Relaxed structures: InBNSb

In strained InBNSb, one Sb atom in 9 was replaced by Si or Sn. All runs used one cell of 36 atoms, in which the atoms and the lattice normal to the strained plane relaxed.

InBNSb (P3m1), under -1.2% of biaxial strain in the (0001) plane (on the ordered crystal's own axes), relaxed in PBEsol (VASP):
{"group": "P3m1", "cell": {"a": 3.555, "c": 6.139}, "sites": [["B", "1a", 0, 0, 0.5728], ["In", "1b", "1/3", "2/3", 0.9534], ["N", "1a", 0, 0, 0.8214], ["Sb", "1b", "1/3", "2/3", 0.4125]]}

Si substituting for Sb in InBNSb (P3m1), under -1.2% of biaxial strain in the (0001) plane (on the ordered crystal's own axes), 1 in 9, relaxed in PBEsol (VASP):
{"group": "R3m", "cell": {"a": 10.664, "c": 18.293}, "sites": [["B", "9b", 0.1029, 0.2058, 0.0338], ["B", "9b", 0.111, 0.2219, 0.3632], ["B", "9b", 0.111, 0.222, 0.6984], ["In", "3a", 0, 0, 0.2251], ["In", "3a", 0, 0, 0.5706], ["In", "3a", 0, 0, 0.9055], ["In", "18c", 0.0005, 0.3348, 0.5719], ["N", "9b", 0.11, 0.2201, 0.2806], ["N", "9b", 0.1101, 0.2202, 0.9502], ["N", "9b", 0.111, 0.2221, 0.6156], ["Sb", "3a", 0, 0, 0.4171], ["Sb", "3a", 0, 0, 0.7526], ["Sb", "18c", 0.0007, 0.331, 0.0857], ["Si", "3a", 0, 0, 0.0784]]}

Sn substituting for Sb in InBNSb (P3m1), under -1.2% of biaxial strain in the (0001) plane (on the ordered crystal's own axes), 1 in 9, relaxed in PBEsol (VASP):
{"group": "R3m", "cell": {"a": 10.664, "c": 18.469}, "sites": [["B", "9b", 0.111, 0.222, 0.3646], ["B", "9b", 0.1111, 0.2221, 0.0298], ["B", "9b", 0.1111, 0.2222, 0.6981], ["In", "3a", 0, 0, 0.2353], ["In", "3a", 0, 0, 0.5714], ["In", "3a", 0, 0, 0.9049], ["In", "18c", 0.0001, 0.3343, 0.9044], ["N", "9b", 0.11, 0.555, 0.6145], ["N", "9b", 0.1108, 0.5554, 0.2822], ["N", "9b", 0.1109, 0.2218, 0.283], ["Sb", "3a", 0, 0, 0.4184], ["Sb", "3a", 0, 0, 0.7517], ["Sb", "18c", 0.0015, 0.3348, 0.7517], ["Sn", "3a", 0, 0, 0.0856]]}
